Relaxed structures: CoPt2Ni8

Biaxial strain was applied to CoPt2Ni8 in the (010) plane. Positive strain is tensile. Indices refer to the conventional cell of the ordered crystal (C2/m). The atoms and the rest of the lattice relaxed, so that the only stress is the imposed one.

CoPt2Ni8 (C2/m), -1% biaxial strain in the (010) plane, spin-polarized, relaxed in PBEsol:
{"group": "C2/m", "cell": {"a": 12.675, "b": 3.625, "c": 5.607, "beta": 106.11}, "sites": [["Co", "2a", 0, 0, 0], ["Ni", "4i", 0.0401, 0.5, 0.7297], ["Ni", "4i", 0.085, 0, 0.4442], ["Ni", "4i", 0.1317, 0.5, 0.169], ["Ni", "4i", 0.1749, 0, 0.9072], ["Pt", "4i", 0.2233, 0.5, 0.6447]]}

CoPt2Ni8 (C2/m), -0.5% biaxial strain in the (010) plane, spin-polarized, relaxed in PBEsol:
{"group": "C2/m", "cell": {"a": 12.739, "b": 3.604, "c": 5.636, "beta": 106.11}, "sites": [["Co", "2a", 0, 0, 0], ["Ni", "4i", 0.0405, 0.5, 0.7299], ["Ni", "4i", 0.085, 0, 0.4444], ["Ni", "4i", 0.1313, 0.5, 0.1698], ["Ni", "4i", 0.1751, 0, 0.9082], ["Pt", "4i", 0.2233, 0.5, 0.6449]]}

CoPt2Ni8 (C2/m), +0.5% biaxial strain in the (010) plane, spin-polarized, relaxed in PBEsol:
{"group": "C2/m", "cell": {"a": 12.867, "b": 3.56, "c": 5.692, "beta": 106.11}, "sites": [["Co", "2a", 0, 0, 0], ["Ni", "4i", 0.0414, 0.5, 0.7305], ["Ni", "4i", 0.0848, 0, 0.4446], ["Ni", "4i", 0.1305, 0.5, 0.1713], ["Ni", "4i", 0.1755, 0, 0.9104], ["Pt", "4i", 0.2234, 0.5, 0.6453]]}

CoPt2Ni8 (C2/m), +1% biaxial strain in the (010) plane, spin-polarized, relaxed in PBEsol:
{"group": "C2/m", "cell": {"a": 12.931, "b": 3.537, "c": 5.721, "beta": 106.11}, "sites": [["Co", "2a", 0, 0, 0], ["Ni", "4i", 0.0418, 0.5, 0.7308], ["Ni", "4i", 0.0847, 0, 0.4446], ["Ni", "4i", 0.1302, 0.5, 0.172], ["Ni", "4i", 0.1756, 0, 0.9115], ["Pt", "4i", 0.2235, 0.5, 0.6455]]}

CoPt2Ni8 (C2/m), +1% biaxial strain in the (010) plane, other dimensions held, spin-polarized, relaxed in PBEsol:
{"group": "C2/m", "cell": {"a": 12.931, "b": 3.582, "c": 5.721, "beta": 106.11}, "sites": [["Co", "2a", 0, 0, 0], ["Ni", "4i", 0.0415, 0.5, 0.7307], ["Ni", "4i", 0.0849, 0, 0.4446], ["Ni", "4i", 0.1306, 0.5, 0.1716], ["Ni", "4i", 0.1755, 0, 0.9104], ["Pt", "4i", 0.2234, 0.5, 0.6452]]}
